Computed properties of MoW3O8 (Pm-3m)

MoW3O8 was derived from MoO2 (Fm-3m) by replacing 75% of the Mo by W in an ordered pattern.

Our DFT code relaxed the cell in r2SCAN, with our DFT code's soft PAW datasets, plane waves to 500 eV, Gaussian smearing of 0.1 eV. A copy was also relaxed with the hybrid HSE06 (our DFT code) and PBEsol (our DFT code).

Computing times, on virtual CPUs of a shared AMD EPYC server
Method | k-points | One run
r2SCAN (our DFT code) | 7×7×7 | 61 s on 1 CPU
PBEsol (our DFT code) | 7×7×7 | 33 s on 1 CPU
HISS (our DFT code) | 7×7×7 | 32 s on 12 CPUs
HSE06 (our DFT code) | 7×7×7 | 31 s on 12 CPUs
One run is the wall time to compute the 12-atom cell from scratch, at fixed geometry with those k-points, plus any analysis of its bands, orbitals and charges, which differs between methods.

Spin-orbit coupling is left out of the properties listed below, though the crystal holds W. Bulk MoW3O8 was computed with parallel spins. At its relaxed geometry under PBEsol, the lower of two antiparallel starts ends about 25 meV per magnetic atom higher, and no other order was tried. A review of the runs doubts the formation energy, band gap, spin moment per atom and volume per atom from PBEsol+SOC (VASP) and LDA (FLEUR), as a missing or small moment may come from starting with too little spin, or none. A review of the runs doubts the spin moment per atom from PBEsol+SOC (VASP), as the run may have ended in a false, metastable or unconverged electronic or spin state.

Band gap (eV): r2SCAN gives 0.86, HSE06 gives 1.88, PBEsol gives 0.00
Formation energy (eV/atom): r2SCAN gives −1.860, HSE06 gives −1.719, PBEsol gives −1.633
Spin moment per atom (μB): r2SCAN gives 0.67, HSE06 gives 0.67, PBEsol gives 0.66
Volume per atom (Å³): r2SCAN gives 10.01, HSE06 gives 9.89, PBEsol gives 9.87

In r2SCAN the valence edge is mainly W d and O p; the conduction edge is mainly Mo d and W d. PBEsol+SOC in the program VASP disagrees on the spin moment per atom, giving 0.00 μB. All-electron LDA in the program FLEUR disagrees on the spin moment per atom, giving 0.13 μB.

At 0 K, r2SCAN finds no imaginary vibration at the zone centre.

The crystal is cubic (Pm-3m). Its primitive cell in extended XYZ format, in Å:
12
Lattice="0 0 -4.9344 0 -4.9344 0 -4.9344 0 0" pbc="T T T"
O -3.699 -3.703 -3.703
O -1.236 -1.231 -3.703
O -1.236 -3.703 -1.231
O -3.699 -1.231 -1.231
O -1.236 -1.231 -1.231
O -3.699 -3.703 -1.231
O -3.699 -1.231 -3.703
O -1.236 -3.703 -3.703
W 0 0 0
W -2.467 -2.467 0
W -2.467 0 -2.467
Mo 0 -2.467 -2.467